Relaxed structures: Mg2Pb3S3Se2

In Mg2Pb3S3Se2, one S atom in 9 (next to 3 Mg and 3 Pb) was replaced by As or Br. All runs used one cell of 30 atoms, in which the atoms and the lattice relaxed.

Mg2Pb3S3Se2 (C2/m), relaxed in r2SCAN (VASP):
{"group": "C2/m", "cell": {"a": 7.018, "b": 4.05, "c": 17.102, "beta": 97.86}, "sites": [["Mg", "4i", 0.1034, 0.5, 0.8099], ["Pb", "2a", 0, 0, 0], ["Pb", "4i", 0.2016, 0, 0.6058], ["S", "2d", 0, 0.5, 0.5], ["S", "4i", 0.2031, 0.5, 0.1091], ["Se", "4i", 0.0922, 0, 0.2775]]}

Mg2Pb3S3Se2 (C2/m), relaxed in PBEsol (VASP):
{"group": "C2/m", "cell": {"a": 6.972, "b": 4.023, "c": 16.897, "beta": 97.91}, "sites": [["Mg", "4i", 0.1036, 0.5, 0.8101], ["Pb", "2a", 0, 0, 0], ["Pb", "4i", 0.2015, 0, 0.6054], ["S", "2d", 0, 0.5, 0.5], ["S", "4i", 0.203, 0.5, 0.109], ["Se", "4i", 0.0923, 0, 0.2781]]}

Mg2Pb3S3Se2 (C2/m), relaxed in GAM (VASP):
{"group": "C2/m", "cell": {"a": 7.187, "b": 4.146, "c": 17.443, "beta": 97.91}, "sites": [["Mg", "4i", 0.1039, 0.5, 0.8107], ["Pb", "2a", 0, 0, 0], ["Pb", "4i", 0.2017, 0, 0.6058], ["S", "2d", 0, 0.5, 0.5], ["S", "4i", 0.2032, 0.5, 0.1093], ["Se", "4i", 0.0917, 0, 0.2767]]}

As substituting for S (next to 3 Mg and 3 Pb) in Mg2Pb3S3Se2 (C2/m), 1 in 9, relaxed in r2SCAN (VASP):
30
Lattice="0.0026 -7.0205 -0.0006 -6.0838 3.5125 0.0012 2.0304 -1.1722 -16.9436" pbc="T T T"
Pb 0.073 -4.643 -16.902
Pb -2.094 -1.131 -16.903
Pb -4.053 2.261 -16.901
S -2.023 -3.511 -15.112
As -4.053 0 -15.072
S 0.003 -0.002 -15.112
Mg -1.938 -5.803 -13.724
Mg -4.051 -2.438 -13.724
Mg -0.084 -2.291 -13.725
Se 0.016 -4.673 -12.239
Se -2.037 -1.164 -12.236
Se -4.055 2.326 -12.238
Pb -2.022 -3.512 -10.269
Pb 0.004 -0.002 -10.269
Pb -4.052 -0.001 -10.222
S -2.018 -5.85 -8.486
S -4.051 -2.345 -8.486
S -0.002 -2.339 -8.498
Pb -4.056 -4.675 -6.657
Pb -0.003 -4.68 -6.658
Pb -2.028 -1.169 -6.661
Se 0.005 -7.017 -4.733
Se -2.028 -3.513 -4.733
Se -4.047 -0.003 -4.736
Mg -4.054 -2.338 -3.173
Mg 0.001 -2.34 -3.199
Mg -2.029 1.17 -3.173
S 0.002 -4.664 -1.908
S -2.018 -1.174 -1.902
S -4.07 2.333 -1.907

As substituting for S (next to 3 Mg and 3 Pb) in Mg2Pb3S3Se2 (C2/m), 1 in 9, relaxed in PBEsol (VASP):
30
Lattice="0.0025 -6.9755 0 -6.0447 3.4899 0 2.0149 -1.1633 -16.7316" pbc="T T T"
Pb 0.07 -4.613 -16.7
Pb -2.082 -1.123 -16.701
Pb -4.028 2.249 -16.7
S -2.012 -3.487 -14.94
As -4.03 0.002 -14.855
S 0 -0.001 -14.94
Mg -1.917 -5.759 -13.563
Mg -4.027 -2.433 -13.563
Mg -0.096 -2.269 -13.565
Se 0.023 -4.636 -12.075
Se -2.035 -1.15 -12.072
Se -4.031 2.301 -12.075
Pb 0.006 -6.975 -10.141
Pb -2.012 -3.49 -10.141
Pb -4.026 0 -10.085
S -2.004 -5.81 -8.377
S -4.026 -2.333 -8.377
S -0.006 -2.321 -8.385
Pb -0.004 -4.647 -6.586
Pb -2.016 -1.161 -6.59
Pb -4.036 2.33 -6.586
Se 0.004 -6.973 -4.671
Se -2.014 -3.49 -4.671
Se -4.022 -0.002 -4.676
Mg 0.001 -2.325 -3.16
Mg -4.028 -2.323 -3.139
Mg -2.015 1.163 -3.139
S 0.002 -4.644 -1.869
S -2.016 -1.161 -1.863
S -4.035 2.323 -1.869

As substituting for S (next to 3 Mg and 3 Pb) in Mg2Pb3S3Se2 (C2/m), 1 in 9, relaxed in GAM (VASP) (doubtful: the cells may differ in a second way, such as a distortion that only some of them made, so their differences needn't come from the stated change):
30
Lattice="0.0066 -7.2015 -0.0045 -6.2467 3.6065 0.0089 2.1008 -1.2129 -17.667" pbc="T T T"
Pb 0.062 -4.785 -17.503
Pb -2.109 -1.182 -17.499
Pb -4.15 2.347 -17.494
S -2.055 -3.607 -15.855
S 0.018 -0.016 -15.855
As -4.144 -0.007 -15.779
Mg -1.982 -5.957 -14.158
Mg -4.15 -2.499 -14.153
Mg -0.073 -2.357 -14.167
Se 0.04 -4.795 -12.901
Se -2.088 -1.194 -12.892
Se -4.151 2.371 -12.892
Pb -2.063 -3.608 -10.603
Pb -4.147 -0.005 -10.575
Pb 0.015 -0.008 -10.603
S -2.05 -6.008 -8.985
S -4.14 -2.415 -8.981
S 0.014 -2.408 -8.989
Pb -4.153 -4.799 -6.852
Pb 0.008 -4.804 -6.857
Pb -2.073 -1.202 -6.855
Se -2.063 -3.608 -5.073
Se -4.144 -0.007 -5.066
Se 0.015 -0.008 -5.073
Mg -0.003 -2.398 -3.159
Mg -4.167 -2.39 -3.109
Mg -2.092 1.205 -3.109
S 0 -4.783 -2.135
S -2.069 -1.205 -2.126
S -4.182 2.399 -2.126

Br substituting for S (next to 3 Mg and 3 Pb) in Mg2Pb3S3Se2 (C2/m), 1 in 9, relaxed in r2SCAN (VASP):
30
Lattice="0.0478 -6.9732 0.0142 -6.1107 3.528 -0.0285 1.9771 -1.1415 -17.3132" pbc="T T T"
S 0.009 -6.945 -15.405
S -2.049 -3.453 -15.419
Br -4.098 0.051 -15.412
Mg -1.909 -5.675 -13.913
Mg -4.108 -2.427 -13.927
Mg -0.214 -2.192 -13.908
Se 0.004 -4.567 -12.513
Se -2.16 -1.068 -12.54
Se -4.159 2.335 -12.541
Pb -2.051 -3.449 -10.464
Pb 0.004 -6.945 -10.45
Pb -4.102 0.053 -10.44
S -4.074 -2.296 -8.664
S -2.006 -5.77 -8.65
S -0.025 -2.301 -8.636
Pb -4.084 2.356 -6.853
Pb 0.024 -4.642 -6.824
Pb -2.032 -1.142 -6.839
Se -1.973 -3.48 -4.772
Se -4.04 0.017 -4.774
Se 0.022 -0.024 -4.772
Mg -1.967 -5.805 -3.38
Mg -4.024 -2.312 -3.394
Mg 0.04 -2.338 -3.37
S -4.051 -4.592 -1.901
S -0.006 -4.642 -1.886
S -2.055 -1.129 -1.901
Pb 0.046 -6.82 -0.102
Pb -2.139 -3.548 -0.116
Pb -3.923 -0.05 -0.132

Br substituting for S (next to 3 Mg and 3 Pb) in Mg2Pb3S3Se2 (C2/m), 1 in 9, relaxed in PBEsol (VASP):
30
Lattice="0.044 -6.9303 0.0142 -6.0678 3.5033 -0.0284 1.9625 -1.133 -17.0772" pbc="T T T"
S 0.011 -6.903 -15.204
S -2.033 -3.437 -15.218
Br -4.066 0.046 -15.206
Mg -1.894 -5.646 -13.723
Mg -4.074 -2.416 -13.737
Mg -0.199 -2.186 -13.723
Se -4.122 2.304 -12.353
Se 0.018 -4.538 -12.325
Se -2.141 -1.066 -12.35
Pb 0.002 -6.904 -10.305
Pb -2.037 -3.429 -10.32
Pb -4.072 0.049 -10.274
S -1.993 -5.734 -8.529
S -4.048 -2.286 -8.543
S -0.03 -2.284 -8.531
Pb -4.062 2.34 -6.761
Pb 0.017 -4.608 -6.732
Pb -2.024 -1.133 -6.749
Se -1.976 -3.455 -4.732
Se -4.023 0.021 -4.735
Se 0.011 -0.014 -4.732
Mg -1.972 -5.764 -3.32
Mg -4.011 -2.29 -3.334
Mg 0.021 -2.314 -3.309
S -4.028 -4.575 -1.883
S -0.002 -4.607 -1.869
S -2.034 -1.127 -1.886
Pb 0.045 -6.783 -0.093
Pb -2.121 -3.527 -0.107
Pb -3.903 -0.048 -0.13

Br substituting for S (next to 3 Mg and 3 Pb) in Mg2Pb3S3Se2 (C2/m), 1 in 9, relaxed in GAM (VASP) (doubtful: it relaxed to a cell whose proportions differ from the given one's by over 8%):
30
Lattice="0.2996 -7.1174 -0.0848 -6.6132 3.8181 0.1696 2.5629 -1.4797 -17.9416" pbc="T T T"
S 0.618 -7.26 -15.833
Br -3.908 -0.059 -15.828
S -1.721 -3.677 -15.748
Mg -1.162 -5.962 -14.616
Mg -3.736 -2.784 -14.532
Mg -0.136 -2.236 -14.268
Se -2.189 -1.051 -12.899
Se 0.077 -4.582 -12.733
Se -4.612 2.57 -12.563
Pb 0.436 -7.183 -10.882
Pb -1.88 -3.557 -10.797
Pb -4.137 0.073 -10.815
S 0.202 -2.431 -8.904
S -1.82 -5.878 -8.845
S -4.138 -2.256 -8.76
Pb 0.464 -4.888 -7.238
Pb -1.843 -1.251 -7.152
Pb -4.152 2.388 -7.068
Se -1.702 -3.638 -4.872
Se 0.295 -0.179 -4.872
Se -3.994 -0.009 -4.755
Mg -1.439 -6.1 -3.7
Mg 0.562 -2.639 -3.689
Mg -3.755 -2.475 -3.615
S -0.035 -4.626 -1.907
S -4.329 -4.428 -1.822
S -2.283 -0.997 -1.794
Pb -2.04 -3.54 -0.262
Pb -6.272 -3.235 -0.177
Pb -4.183 0.101 -0.08
